Relaxed structures: Ge3Si

In Ge3Si, one Si atom in 8 was replaced by P, As or In. All runs used one cell of 32 atoms, in which the atoms and the lattice relaxed.

P substituting for Si in Ge3Si (P-3m1), 1 in 8, spin-polarized, relaxed in PBE (GPAW):
{"group": "P3m1", "cell": {"a": 8.048, "c": 13.134}, "sites": [["Ge", "1a", 0, 0, 0.6604], ["Ge", "1b", "1/3", "2/3", 0.3414], ["Ge", "1c", "2/3", "1/3", 0.0961], ["Ge", "1c", "2/3", "1/3", 0.4041], ["Ge", "1c", "2/3", "1/3", 0.5927], ["Ge", "1c", "2/3", "1/3", 0.9065], ["Ge", "3d", 0.1659, 0.3317, 0.0951], ["Ge", "3d", 0.1662, 0.3323, 0.4062], ["Ge", "3d", 0.1672, 0.3344, 0.5961], ["Ge", "3d", 0.1689, 0.3377, 0.9048], ["Ge", "3d", 0.3327, 0.1664, 0.3409], ["Ge", "3d", 0.5008, 0.0016, 0.6584], ["P", "1a", 0, 0, 0.8462], ["Si", "1b", "1/3", "2/3", 0.1532], ["Si", "3d", 0.3333, 0.1666, 0.1551], ["Si", "3d", 0.5018, 0.0037, 0.8433]]}

As substituting for Si in Ge3Si (P-3m1), 1 in 8, relaxed in PBE (GPAW):
{"group": "P3m1", "cell": {"a": 8.078, "c": 13.165}, "sites": [["As", "1a", 0, 0, 0.8461], ["Ge", "1a", 0, 0, 0.6533], ["Ge", "1b", "1/3", "2/3", 0.342], ["Ge", "1c", "2/3", "1/3", 0.0966], ["Ge", "1c", "2/3", "1/3", 0.4038], ["Ge", "1c", "2/3", "1/3", 0.5927], ["Ge", "1c", "2/3", "1/3", 0.907], ["Ge", "3d", 0.1663, 0.3326, 0.4049], ["Ge", "3d", 0.1665, 0.3329, 0.0971], ["Ge", "3d", 0.168, 0.336, 0.5943], ["Ge", "3d", 0.1732, 0.3465, 0.9074], ["Ge", "3d", 0.3331, 0.1666, 0.341], ["Ge", "3d", 0.5007, 0.0015, 0.658], ["Si", "1b", "1/3", "2/3", 0.1554], ["Si", "3d", 0.3336, 0.1668, 0.1551], ["Si", "3d", 0.5018, 0.0036, 0.8432]]}

In substituting for Si in Ge3Si (P-3m1), 1 in 8, relaxed in PBE (GPAW):
{"group": "P3m1", "cell": {"a": 8.066, "c": 13.273}, "sites": [["Ge", "1a", 0, 0, 0.648], ["Ge", "1b", "1/3", "2/3", 0.3399], ["Ge", "1c", "2/3", "1/3", 0.0939], ["Ge", "1c", "2/3", "1/3", 0.4071], ["Ge", "1c", "2/3", "1/3", 0.5957], ["Ge", "1c", "2/3", "1/3", 0.9048], ["Ge", "3d", 0.0016, 0.5008, 0.66], ["Ge", "3d", 0.1675, 0.335, 0.5906], ["Ge", "3d", 0.1678, 0.3355, 0.4043], ["Ge", "3d", 0.1685, 0.337, 0.0967], ["Ge", "3d", 0.1736, 0.3472, 0.9102], ["Ge", "3d", 0.3339, 0.167, 0.3405], ["In", "1a", 0, 0, 0.8423], ["Si", "1b", "1/3", "2/3", 0.1587], ["Si", "3d", 0.0031, 0.5015, 0.846], ["Si", "3d", 0.3339, 0.1669, 0.1549]]}
